Relaxed structures: Fe5Co2

Biaxial strain was applied to Fe5Co2 in the (001) plane. Positive strain is tensile. Indices refer to the conventional cell of the ordered crystal (Fmmm). On the cubic axes of the simpler crystal in which Fe and Co aren't told apart, (001) is of the type {110}. The atoms and the rest of the lattice relaxed, so that the only stress is the imposed one.

Fe5Co2 (Fmmm), spin-polarized, relaxed in PBEsol (VASP):
{"group": "Fmmm", "cell": {"a": 2.789, "b": 3.961, "c": 27.73}, "sites": [["Co", "8i", 0, 0, 0.3571], ["Fe", "4b", 0, 0, 0.5], ["Fe", "8i", 0, 0, 0.072], ["Fe", "8i", 0, 0, 0.214]]}

Fe5Co2 (Fmmm), +0.8% biaxial strain in the (001) plane, spin-polarized, relaxed in PBEsol (VASP):
{"group": "Fmmm", "cell": {"a": 2.811, "b": 3.993, "c": 27.57}, "sites": [["Co", "8i", 0, 0, 0.3571], ["Fe", "4b", 0, 0, 0.5], ["Fe", "8i", 0, 0, 0.072], ["Fe", "8i", 0, 0, 0.214]]}

Fe5Co2 (Fmmm), +1.6% biaxial strain in the (001) plane, spin-polarized, relaxed in PBEsol (VASP):
{"group": "Fmmm", "cell": {"a": 2.833, "b": 4.025, "c": 27.404}, "sites": [["Co", "8i", 0, 0, 0.3571], ["Fe", "4b", 0, 0, 0.5], ["Fe", "8i", 0, 0, 0.072], ["Fe", "8i", 0, 0, 0.2139]]}

Fe5Co2 (Fmmm), +2.4% biaxial strain in the (001) plane, spin-polarized, relaxed in PBEsol (VASP):
{"group": "Fmmm", "cell": {"a": 2.856, "b": 4.056, "c": 27.236}, "sites": [["Co", "8i", 0, 0, 0.3572], ["Fe", "4b", 0, 0, 0.5], ["Fe", "8i", 0, 0, 0.072], ["Fe", "8i", 0, 0, 0.2139]]}

Fe5Co2 (Fmmm), +2.4% biaxial strain in the (001) plane, other dimensions held, spin-polarized, relaxed in PBEsol (VASP):
{"group": "Fmmm", "cell": {"a": 2.856, "b": 4.056, "c": 27.73}, "sites": [["Co", "8i", 0, 0, 0.3571], ["Fe", "4b", 0, 0, 0.5], ["Fe", "8i", 0, 0, 0.0721], ["Fe", "8i", 0, 0, 0.2139]]}
